Relaxed structures: MgCd2Te3

In MgCd2Te3, every Te atom was replaced by S or Se. Each began in the structure of MgCd2Te3, and the atoms and the lattice relaxed within its symmetry.

MgCd2Te3 (I-4m2), relaxed in PBEsol (VASP):
{"group": "I-4m2", "cell": {"a": 4.593, "c": 19.312}, "sites": [["Cd", "4e", 0, 0, 0.334], ["Mg", "2a", 0, 0, 0], ["Te", "2d", 0, 0.5, 0.75], ["Te", "4f", 0, 0.5, 0.0817]]}

MgCd2Te3 (I-4m2), relaxed in LDA (SIESTA):
{"group": "I-4m2", "cell": {"a": 4.554, "c": 19.143}, "sites": [["Cd", "4e", 0, 0, 0.3336], ["Mg", "2a", 0, 0, 0], ["Te", "2d", 0, 0.5, 0.75], ["Te", "4f", 0, 0.5, 0.0823]]}

MgCd2S3 (I-4m2), relaxed in PBEsol (VASP):
{"group": "I-4m2", "cell": {"a": 4.092, "c": 17.205}, "sites": [["Cd", "4e", 0, 0, 0.3358], ["Mg", "2a", 0, 0, 0], ["S", "2d", 0, 0.5, 0.75], ["S", "4f", 0, 0.5, 0.0782]]}

MgCd2Se3 (I-4m2), relaxed in PBEsol (VASP):
{"group": "I-4m2", "cell": {"a": 4.286, "c": 17.977}, "sites": [["Cd", "4e", 0, 0, 0.3353], ["Mg", "2a", 0, 0, 0], ["Se", "2d", 0, 0.5, 0.75], ["Se", "4f", 0, 0.5, 0.0792]]}

MgCd2Se3 (I-4m2), relaxed in r2SCAN (VASP):
{"group": "I-4m2", "cell": {"a": 4.304, "c": 18.119}, "sites": [["Cd", "4e", 0, 0, 0.3358], ["Mg", "2a", 0, 0, 0], ["Se", "2d", 0, 0.5, 0.75], ["Se", "4f", 0, 0.5, 0.0781]]}

MgCd2Se3 (I-4m2), relaxed in LDA (SIESTA):
{"group": "I-4m2", "cell": {"a": 4.257, "c": 17.839}, "sites": [["Cd", "4e", 0, 0, 0.3348], ["Mg", "2a", 0, 0, 0], ["Se", "2d", 0, 0.5, 0.75], ["Se", "4f", 0, 0.5, 0.0798]]}
